Relaxed structures: Nd2CuO4

Biaxial strain was applied to Nd2CuO4 in the (001) plane. Positive strain is tensile. The atoms and the rest of the lattice relaxed, so that the only stress is the imposed one.

Nd2CuO4 (I4/mmm), spin-polarized, relaxed in PBE:
{"group": "I4/mmm", "cell": {"a": 3.95, "c": 11.975}, "sites": [["Cu", "2a", 0, 0, 0], ["Nd", "4e", 0, 0, 0.3529], ["O", "4c", 0, 0.5, 0], ["O", "4d", 0, 0.5, 0.25]]}

Nd2CuO4 (I4/mmm), -1% biaxial strain in the (001) plane, spin-polarized, relaxed in PBE:
{"group": "I4/mmm", "cell": {"a": 3.911, "c": 12.043}, "sites": [["Cu", "2a", 0, 0, 0], ["Nd", "4e", 0, 0, 0.3533], ["O", "4c", 0, 0.5, 0], ["O", "4d", 0, 0.5, 0.25]]}

Nd2CuO4 (I4/mmm), -3% biaxial strain in the (001) plane, spin-polarized, relaxed in PBE:
{"group": "I4/mmm", "cell": {"a": 3.832, "c": 12.195}, "sites": [["Cu", "2a", 0, 0, 0], ["Nd", "4e", 0, 0, 0.354], ["O", "4c", 0, 0.5, 0], ["O", "4d", 0, 0.5, 0.25]]}

Nd2CuO4 (I4/mmm), -3% biaxial strain in the (001) plane, other dimensions held, spin-polarized, relaxed in PBE:
{"group": "I4/mmm", "cell": {"a": 3.832, "c": 11.975}, "sites": [["Cu", "2a", 0, 0, 0], ["Nd", "4e", 0, 0, 0.3544], ["O", "4c", 0, 0.5, 0], ["O", "4d", 0, 0.5, 0.25]]}
